Crystal record: Sc2Au (I4/mmm)

This crystal was modelled from Ti2Ag (I4/mmm) by replacing Ti by Sc, then replacing Ag by Au.

How was it computed?
The geometry is from r2SCAN (VASP, 500 eV cutoff) under symmetry constraints. Single-point runs followed with the hybrid HSE06 (VASP) and RPA@r2SCAN (VASP). Values from PBEsol (VASP) follow a separate relaxation.

Computing times, on virtual CPUs of a shared AMD EPYC server
Method | k-points | One run
r2SCAN (VASP) | 12×12×12 | 5.4 min on 1 CPU
PBEsol (VASP) | 12×12×12 | 69 s on 1 CPU
TPSS (VASP) | 12×12×12 | 3.6 min on 1 CPU
MS1 (VASP) | 12×12×12 | 3.2 min on 1 CPU
HSE06 (VASP) | 10×10×10 | 15 min on 16 CPUs
RPA@r2SCAN (VASP) | n/a | 34 min on 16 CPUs
One run is the wall time to compute the 3-atom cell from scratch, at fixed geometry with those k-points, plus any analysis of its bands, orbitals and charges, which differs between methods. HSE06 (VASP) takes its exact exchange from every second k-point along each axis. The RPA's time for a cell covers about twenty starts of its program, on the primitive cell and several k-meshes, which count as one run.

The RPA's numerical error is about 5 meV per atom in a crystal with a clear gap and 15 in one without, or at times three times that, so it doesn't resolve smaller differences. Optical values are for the mean permittivity over polarisations, from direct transitions, broadened by 0.1 eV or more, and lack excitons, local fields and phonons. They have a k-mesh of their own (24×24×24), which can leave them a few per cent off. Free electrons have Gaussian fillings of 0.2 eV here, and an assumed damping of 0.1 eV. In tests on known metals, the reflectance of orange or red light was typically 5 points off, but up to 30 in coloured ones such as copper and gold. In tests on known crystals, the index and extinction at 193 nm were typically 0.1 off, and at times 0.6. HSE06 tends to make a metal's bands too wide and its moments too large, so a GGA is often nearer to measurement. The density of states is a broadened average over interpolated bands, and can be 20% or more from the value at the Fermi level itself.

Where are the atoms?
The crystal is tetragonal (I4/mmm). Its primitive cell in fractional coordinates:
a, b, c = 3.325, 3.325, 6.335 Å; α, β, γ = 105.21°, 74.79°, 90°
Sc 0.3531 0.6469 0.2939
Sc 0.6469 0.3531 0.7061
Au 0 0 0

What does the calculation predict?
Property | Method and value
Formation energy (eV/atom) | r2SCAN gives −0.546, PBEsol gives −0.501, RPA@r2SCAN gives −0.488
Volume per atom (Å³) | r2SCAN gives 21.68, PBEsol gives 20.83
Reflectance at 589 nm (%) | r2SCAN gives 52.2, PBEsol gives 57.7
Refractive index at 589 nm | r2SCAN gives 1.75, PBEsol gives 1.96
Extinction coefficient at 193 nm | r2SCAN gives 2.33, PBEsol gives 2.45
Bulk modulus (GPa) | PBEsol gives 78
Density of states at E_F (states/eV per atom) | r2SCAN gives 1.65, HSE06 gives 0.79, PBEsol gives 1.86
Shear modulus (GPa) | PBEsol gives 28

It has no band gap in r2SCAN, and the states at the Fermi level are mainly Sc d. It has none in HSE06 either.

What is known of its stability?
At 0 K, PBEsol finds no imaginary vibration at the zone centre.